Relaxed structures: Y2IrRh

One point defect at a time was put into Y2IrRh: Ir-on-Rh antisite; Ir vacancy; Y-on-Ir antisite. The perfect cell has 32 atoms. Its lattice was held, and the atoms relaxed.

Y2IrRh (P4/mmm), relaxed in r2SCAN:
{"group": "P4/mmm", "cell": {"a": 4.828, "c": 3.42}, "sites": [["Ir", "1c", 0.5, 0.5, 0], ["Rh", "1a", 0, 0, 0], ["Y", "2e", 0, 0.5, 0.5]]}

Y2IrRh (P4/mmm), relaxed in PBEsol:
{"group": "P4/mmm", "cell": {"a": 4.787, "c": 3.383}, "sites": [["Ir", "1c", 0.5, 0.5, 0], ["Rh", "1a", 0, 0, 0], ["Y", "2e", 0, 0.5, 0.5]]}

Y2IrRh (P4/mmm), relaxed in r2SCAN+SOC:
{"group": "P4/mmm", "cell": {"a": 4.828, "c": 3.42}, "sites": [["Ir", "1c", 0.5, 0.5, 0], ["Rh", "1a", 0, 0, 0], ["Y", "2e", 0, 0.5, 0.5]]}

A neutral Ir-on-Rh antisite in Y2IrRh (P4/mmm), 32-atom cell, relaxed in r2SCAN:
{"group": "I4/mmm", "cell": {"a": 9.655, "c": 13.681}, "sites": [["Ir", "2a", 0, 0, 0], ["Ir", "8f", 0.25, 0.25, 0.25], ["Ir", "8h", 0.2493, 0.2493, 0.5], ["Rh", "2b", 0, 0, 0.5], ["Rh", "4c", 0, 0.5, 0], ["Rh", "4d", 0, 0.5, 0.25], ["Rh", "4e", 0, 0, 0.2504], ["Y", "16n", 0, 0.2495, 0.1248], ["Y", "16n", 0, 0.25, 0.3749]]}

A neutral Ir-on-Rh antisite in Y2IrRh (P4/mmm), 32-atom cell, relaxed in PBEsol:
{"group": "I4/mmm", "cell": {"a": 9.573, "c": 13.532}, "sites": [["Ir", "2a", 0, 0, 0], ["Ir", "8f", 0.25, 0.25, 0.25], ["Ir", "8h", 0.2494, 0.2494, 0.5], ["Rh", "2b", 0, 0, 0.5], ["Rh", "4c", 0, 0.5, 0], ["Rh", "4d", 0, 0.5, 0.25], ["Rh", "4e", 0, 0, 0.2503], ["Y", "16n", 0, 0.2496, 0.1248], ["Y", "16n", 0, 0.25, 0.3749]]}

A neutral Ir-on-Rh antisite in Y2IrRh (P4/mmm), 32-atom cell, relaxed in r2SCAN+SOC:
{"group": "I4/mmm", "cell": {"a": 9.657, "c": 13.682}, "sites": [["Ir", "2a", 0, 0, 0], ["Ir", "8f", 0.25, 0.25, 0.25], ["Ir", "8h", 0.2494, 0.2494, 0.5], ["Rh", "2b", 0, 0, 0.5], ["Rh", "4c", 0, 0.5, 0], ["Rh", "4d", 0, 0.5, 0.25], ["Rh", "4e", 0, 0, 0.2504], ["Y", "16n", 0, 0.2495, 0.1248], ["Y", "16n", 0, 0.25, 0.3749]]}

A neutral Ir vacancy in Y2IrRh (P4/mmm), 32-atom cell, relaxed in r2SCAN:
{"group": "I4/mmm", "cell": {"a": 9.655, "c": 13.681}, "sites": [["Ir", "2a", 0, 0, 0], ["Ir", "4c", 0, 0.5, 0], ["Ir", "4d", 0, 0.5, 0.25], ["Ir", "4e", 0, 0, 0.2508], ["Rh", "8f", 0.25, 0.25, 0.25], ["Rh", "8h", 0.2494, 0.2494, 0], ["Y", "16n", 0, 0.2497, 0.3748], ["Y", "16n", 0, 0.25, 0.1251]]}

A neutral Ir vacancy in Y2IrRh (P4/mmm), 32-atom cell, relaxed in PBEsol:
{"group": "I4/mmm", "cell": {"a": 9.573, "c": 13.532}, "sites": [["Ir", "2b", 0, 0, 0.5], ["Ir", "4c", 0, 0.5, 0], ["Ir", "4d", 0, 0.5, 0.25], ["Ir", "4e", 0, 0, 0.2497], ["Rh", "8f", 0.25, 0.25, 0.25], ["Rh", "8h", 0.2489, 0.2489, 0.5], ["Y", "16n", 0, 0.2495, 0.125], ["Y", "16n", 0, 0.2501, 0.3749]]}

A neutral Ir vacancy in Y2IrRh (P4/mmm), 32-atom cell, relaxed in r2SCAN+SOC:
{"group": "I4/mmm", "cell": {"a": 9.657, "c": 13.682}, "sites": [["Ir", "2a", 0, 0, 0], ["Ir", "4c", 0, 0.5, 0], ["Ir", "4d", 0, 0.5, 0.25], ["Ir", "4e", 0, 0, 0.2505], ["Rh", "8f", 0.25, 0.25, 0.25], ["Rh", "8h", 0.2494, 0.2494, 0], ["Y", "16n", 0, 0.2493, 0.3748], ["Y", "16n", 0, 0.2498, 0.125]]}

A neutral Y-on-Ir antisite in Y2IrRh (P4/mmm), 32-atom cell, relaxed in r2SCAN:
{"group": "I4/mmm", "cell": {"a": 9.655, "c": 13.681}, "sites": [["Ir", "2a", 0, 0, 0], ["Ir", "4c", 0, 0.5, 0], ["Ir", "4d", 0, 0.5, 0.25], ["Ir", "4e", 0, 0, 0.2606], ["Rh", "8f", 0.25, 0.25, 0.25], ["Rh", "8h", 0.2414, 0.2414, 0.5], ["Y", "2b", 0, 0, 0.5], ["Y", "16n", 0, 0.2469, 0.1233], ["Y", "16n", 0, 0.2638, 0.3683]]}

A neutral Y-on-Ir antisite in Y2IrRh (P4/mmm), 32-atom cell, relaxed in PBEsol:
{"group": "I4/mmm", "cell": {"a": 9.573, "c": 13.532}, "sites": [["Ir", "2b", 0, 0, 0.5], ["Ir", "4c", 0, 0.5, 0], ["Ir", "4d", 0, 0.5, 0.25], ["Ir", "4e", 0, 0, 0.2395], ["Rh", "8f", 0.25, 0.25, 0.25], ["Rh", "8h", 0.2415, 0.2415, 0], ["Y", "2a", 0, 0, 0], ["Y", "16n", 0, 0.247, 0.3766], ["Y", "16n", 0, 0.2634, 0.1314]]}

A neutral Y-on-Ir antisite in Y2IrRh (P4/mmm), 32-atom cell, relaxed in r2SCAN+SOC:
{"group": "I4/mmm", "cell": {"a": 9.657, "c": 13.682}, "sites": [["Ir", "2a", 0, 0, 0], ["Ir", "4c", 0, 0.5, 0], ["Ir", "4d", 0, 0.5, 0.25], ["Ir", "4e", 0, 0, 0.2601], ["Rh", "8f", 0.25, 0.25, 0.25], ["Rh", "8h", 0.2415, 0.2415, 0.5], ["Y", "2b", 0, 0, 0.5], ["Y", "16n", 0, 0.247, 0.1233], ["Y", "16n", 0, 0.2635, 0.3683]]}
